Relaxed structures: HfZrC2

Shear strain was applied to HfZrC2 between [1-100] and [11-20]. The strain is the decrease of the right angle between them, in hundredths of a radian. Indices refer to the conventional cell of the ordered crystal (R-3m). On the cubic axes of the simpler crystal in which Zr and Hf aren't told apart, [11-20] is of the type <110> and [1-100] is of the type <211>. Only the atoms relaxed in the strained cells.

HfZrC2 (R-3m), +1.12% shear strain between [1-100] and [11-20], relaxed in PBEsol (VASP):
{"group": "P-1", "cell": {"a": 3.264, "b": 3.28, "c": 5.678, "alpha": 73.32, "beta": 73.35, "gamma": 60.48}, "sites": [["C", "2i", 0.2513, 0.2513, 0.2462], ["Hf", "1a", 0, 0, 0], ["Zr", "1h", 0.5, 0.5, 0.5]]}

HfZrC2 (R-3m), +2.25% shear strain between [1-100] and [11-20], relaxed in PBEsol (VASP):
{"group": "P-1", "cell": {"a": 3.248, "b": 3.28, "c": 5.675, "alpha": 73.43, "beta": 73.48, "gamma": 60.97}, "sites": [["C", "2i", 0.2513, 0.2512, 0.2462], ["Hf", "1a", 0, 0, 0], ["Zr", "1h", 0.5, 0.5, 0.5]]}

HfZrC2 (R-3m), +3.38% shear strain between [1-100] and [11-20], relaxed in PBEsol (VASP):
{"group": "P-1", "cell": {"a": 3.232, "b": 3.28, "c": 5.672, "alpha": 73.53, "beta": 73.62, "gamma": 61.46}, "sites": [["C", "2i", 0.2513, 0.2512, 0.2462], ["Hf", "1a", 0, 0, 0], ["Zr", "1h", 0.5, 0.5, 0.5]]}
